Computed properties of CoNbAl6 (C2/m)

CoNbAl6 was built from TiNbAl6 (C2/m; itself made from TiAl3 by substitution) by replacing Ti by Co.

Method
The geometry is from LDA (GPAW, 650 eV cutoff) under symmetry constraints. Values from the machine-learned potential PET-OMat-S follow a separate relaxation.

Computing times, on virtual CPUs of a shared server
Method | k-points | One run
LDA (GPAW) | 11×11×5 | 4.7 min on 8 CPUs
PET-OMat-S | n/a | under 1 s on 1 CPU
One run is the wall time to compute the 8-atom cell from scratch, at fixed geometry with those k-points, plus any analysis of its bands, orbitals and charges, which differs between methods.

The density of states is a broadened average over interpolated bands, and can be 20% or more from the value at the Fermi level itself. The properties listed below are for a state with no moment on Co.

Properties
Property | LDA | PET-OMat-S
Formation energy (eV/atom) | −0.272 | −0.272
Volume per atom (Å³) | 14.30 | 15.01
Bulk modulus (GPa) | n/a | 122
Density of states at E_F (states/eV per atom) | 0.44 | n/a

It has no band gap in LDA, and the states at the Fermi level are mainly Co d and Nb d.

Stability
At 0 K, PET-OMat-S finds it unstable, with imaginary vibration in a supercell of 64 atoms (down to 54i cm⁻¹).

Structure
The crystal is monoclinic (C2/m). Its primitive cell in JSON:
{"lattice_angstrom": [[4.4693, -1.8874, -0.0254], [4.4693, 1.8874, -0.0254], [-3.0076, 0.0, 6.7985]], "species": ["Al", "Al", "Al", "Al", "Al", "Al", "Co", "Nb"], "fractional": [[0.4981, 0.4981, 0.2714], [0.7496, 0.7496, 0.1276], [0.2422, 0.2422, 0.3778], [0.5019, 0.5019, 0.7286], [0.7578, 0.7578, 0.6222], [0.2504, 0.2504, 0.8724], [0.0, 0.0, 0.5], [0.0, 0.0, 0.0]]}